Relaxed structures: AgBi2S3F

In AgBi2S3F, every Ag atom was replaced by Na, Cu or Au. Each began in the structure of AgBi2S3F, and the atoms and the lattice relaxed within its symmetry.

AgBi2S3F (P21/m), relaxed in PBEsol+D3 (SIESTA):
{"group": "P2_1/m", "cell": {"a": 7.286, "b": 3.901, "c": 10.542, "beta": 107.31}, "sites": [["Ag", "2e", 0.0392, 0.75, 0.41], ["Bi", "2e", 0.2206, 0.75, 0.9439], ["Bi", "2e", 0.4942, 0.75, 0.3233], ["F", "2e", 0.4064, 0.25, 0.0665], ["S", "2e", 0.0452, 0.75, 0.1532], ["S", "2e", 0.2268, 0.75, 0.6776], ["S", "2e", 0.2963, 0.25, 0.4235]]}

NaBi2S3F (P21/m), relaxed in r2SCAN (VASP):
{"group": "P2_1/m", "cell": {"a": 6.961, "b": 4.037, "c": 11.767, "beta": 103.94}, "sites": [["Bi", "2e", 0.217, 0.75, 0.9407], ["Bi", "2e", 0.4672, 0.75, 0.3433], ["F", "2e", 0.3855, 0.25, 0.0114], ["Na", "2e", 0.0223, 0.25, 0.6289], ["S", "2e", 0.0613, 0.75, 0.1452], ["S", "2e", 0.2706, 0.25, 0.4514], ["S", "2e", 0.3051, 0.75, 0.7191]]}

NaBi2S3F (P21/m), relaxed in PBEsol+D3 (SIESTA):
{"group": "P2_1/m", "cell": {"a": 7.086, "b": 4.01, "c": 11.102, "beta": 106.08}, "sites": [["Bi", "2e", 0.2217, 0.75, 0.9394], ["Bi", "2e", 0.471, 0.75, 0.3306], ["F", "2e", 0.3968, 0.25, 0.0357], ["Na", "2e", 0.005, 0.75, 0.3892], ["S", "2e", 0.053, 0.75, 0.1485], ["S", "2e", 0.2677, 0.75, 0.6976], ["S", "2e", 0.2859, 0.25, 0.438]]}

CuBi2S3F (P21/m), relaxed in PBEsol+D3 (SIESTA):
{"group": "P2_1/m", "cell": {"a": 7.211, "b": 3.813, "c": 10.166, "beta": 107.49}, "sites": [["Bi", "2e", 0.2191, 0.75, 0.9397], ["Bi", "2e", 0.4872, 0.25, 0.6764], ["Cu", "2e", 0.0538, 0.75, 0.4067], ["F", "2e", 0.4148, 0.25, 0.0801], ["S", "2e", 0.0496, 0.75, 0.1601], ["S", "2e", 0.1841, 0.75, 0.6513], ["S", "2e", 0.2916, 0.25, 0.4121]]}

AuBi2S3F (P21/m), unstable to distortion according to a learned potential, relaxed in r2SCAN (VASP):
{"group": "P2_1/m", "cell": {"a": 6.859, "b": 3.979, "c": 11.881, "beta": 103.43}, "sites": [["Au", "2e", 0.3764, 0.75, 0.3691], ["Bi", "2e", 0.1435, 0.25, 0.6487], ["Bi", "2e", 0.263, 0.25, 0.0625], ["F", "2e", 0.3714, 0.75, 0.9882], ["S", "2e", 0.029, 0.75, 0.1344], ["S", "2e", 0.1658, 0.25, 0.4244], ["S", "2e", 0.4391, 0.75, 0.6998]]}

AuBi2S3F (P21/m), held on the lattice of AgBi2S3F, relaxed in PBEsol (GPAW):
{"group": "P2_1/m", "cell": {"a": 7.284, "b": 3.921, "c": 10.66, "beta": 106.63}, "sites": [["Au", "2e", 0.0339, 0.75, 0.4076], ["Bi", "2e", 0.2181, 0.75, 0.9467], ["Bi", "2e", 0.4991, 0.25, 0.67], ["F", "2e", 0.3969, 0.25, 0.0608], ["S", "2e", 0.0432, 0.75, 0.1507], ["S", "2e", 0.2273, 0.75, 0.6802], ["S", "2e", 0.2948, 0.25, 0.4241]]}

AuBi2S3F (P21/m), held on the lattice of AgBi2S3F, relaxed in r2SCAN (VASP):
{"group": "P2_1/m", "cell": {"a": 7.347, "b": 3.957, "c": 10.923, "beta": 106.16}, "sites": [["Au", "2e", 0.026, 0.75, 0.4083], ["Bi", "2e", 0.2142, 0.75, 0.9483], ["Bi", "2e", 0.4928, 0.25, 0.6641], ["F", "2e", 0.3902, 0.25, 0.0545], ["S", "2e", 0.0447, 0.75, 0.1469], ["S", "2e", 0.2307, 0.75, 0.684], ["S", "2e", 0.2956, 0.25, 0.4252]]}

AuBi2S3F (P21/m), held on the lattice of AgBi2S3F, relaxed in PBEsol+D3 (SIESTA):
{"group": "P2_1/m", "cell": {"a": 7.285, "b": 3.901, "c": 10.544, "beta": 107.3}, "sites": [["Au", "2e", 0.0397, 0.75, 0.4106], ["Bi", "2e", 0.2222, 0.75, 0.9453], ["Bi", "2e", 0.4923, 0.75, 0.3217], ["F", "2e", 0.4075, 0.25, 0.0677], ["S", "2e", 0.0436, 0.75, 0.1536], ["S", "2e", 0.2281, 0.75, 0.6794], ["S", "2e", 0.295, 0.25, 0.4237]]}
